Sc5PBi3As (Imm2)

Sc5PBi3As was built from Sc5SbBi4 (Immm) by replacing Sb by P, then replacing 25% of the Bi by As in an ordered pattern.

Method
VASP relaxed the cell in r2SCAN, with PBE PAW potentials (P, Sc_sv, As, Bi_d), a 450 eV cutoff, Gaussian smearing of 0.1 eV. A copy was also relaxed with PBEsol (VASP) and the machine-learned potential PET-OMat-S.

Computing times, on virtual CPUs of a shared Intel Xeon server
Method | k-points | One run
r2SCAN (VASP) | 8×8×8 | 4.9 min on 16 CPUs
PBEsol (VASP) | 8×8×8 | 2.7 min on 8 CPUs
PET-OMat-S | n/a | under 1 s on 1 CPU
One run is the wall time to compute the 10-atom cell from scratch, at fixed geometry with those k-points, plus any analysis of its bands, orbitals and charges, which differs between methods.

The formation energy's elemental references include orthorhombic P. The density of states is a broadened average over interpolated bands, and can be 20% or more from the value at the Fermi level itself.

Properties
Formation energy (eV/atom): r2SCAN gives −1.119, PBEsol gives −0.979, PET-OMat-S gives −0.914
Volume per atom (Å³): r2SCAN gives 24.10, PBEsol gives 23.23, PET-OMat-S gives 24.25
Bulk modulus (GPa): PET-OMat-S gives 68
Density of states within 0.4 eV of E_F (states/eV per atom): r2SCAN gives 0.21, PBEsol gives 0.28

It has no band gap in r2SCAN, and the states at the Fermi level are mainly Sc d and Bi p.

Stability
At 0 K, PET-OMat-S finds no imaginary vibration in a supercell of 80 atoms. Its r2SCAN energy of mixing from Sc5PBi4 and Sc5PAs4 in the Immm structure is +16 meV/atom.

Structure
{"space_group": "Imm2 (No. 44)", "abc_angstrom": [4.009, 5.818, 20.664], "angles": [90, 90, 90], "sites": [["Sc", "2a", 0, 0, 0.9902], ["Sc", "2a", 0, 0, 0.8097], ["Sc", "2a", 0, 0, 0.2007], ["Sc", "2a", 0, 0, 0.5862], ["Sc", "2a", 0, 0, 0.413], ["P", "2b", 0.5, 0, 0.4986], ["As", "2b", 0, 0.5, 0.4013], ["Bi", "2b", 0.5, 0, 0.0958], ["Bi", "2b", 0, 0.5, 0.1986], ["Bi", "2b", 0.5, 0, 0.3059]]}